Relaxed structures: CsRbFe4As4

In CsRbFe4As4, the spins of the Fe atoms were started parallel, alternating in sign from one plane of Fe to the next, or absent. Indices refer to the conventional cell of the ordered crystal (C2/m). On the tetragonal axes of the simpler crystal in which Rb and Cs aren't told apart, (110) is of the type {101}. The atoms, the lattice and the sizes of the moments relaxed in each state.

CsRbFe4As4 (started in C2/m), spins alternating (110) planes, relaxed in PBEsol (VASP):
{"group": "Cm", "cell": {"a": 14.895, "b": 3.836, "c": 7.671, "beta": 104.87}, "sites": [["As", "2a", 0.1594, 0.5, 0.8314], ["As", "2a", 0.1605, 0.5, 0.3288], ["As", "2a", 0.3394, 0, 0.6712], ["As", "2a", 0.3407, 0, 0.1685], ["Cs", "2a", 0.5, 0.5, 0.5], ["Fe", "2a", 0.2493, 0, 0.8754], ["Fe", "2a", 0.2493, 0.5, 0.6253], ["Fe", "2a", 0.2507, 0, 0.3746], ["Fe", "2a", 0.2507, 0.5, 0.1247], ["Rb", "2a", 0, 0, 0]]}

CsRbFe4As4 (C2/m), no spin, relaxed in PBEsol (VASP):
{"group": "C2/m", "cell": {"a": 15.158, "b": 3.732, "c": 7.459, "beta": 104.18}, "sites": [["As", "4i", 0.1578, 0.5, 0.8312], ["As", "4i", 0.1595, 0.5, 0.3278], ["Cs", "2c", 0, 0, 0.5], ["Fe", "4i", 0.2489, 0, 0.8754], ["Fe", "4i", 0.2491, 0.5, 0.6255], ["Rb", "2a", 0, 0, 0]]}
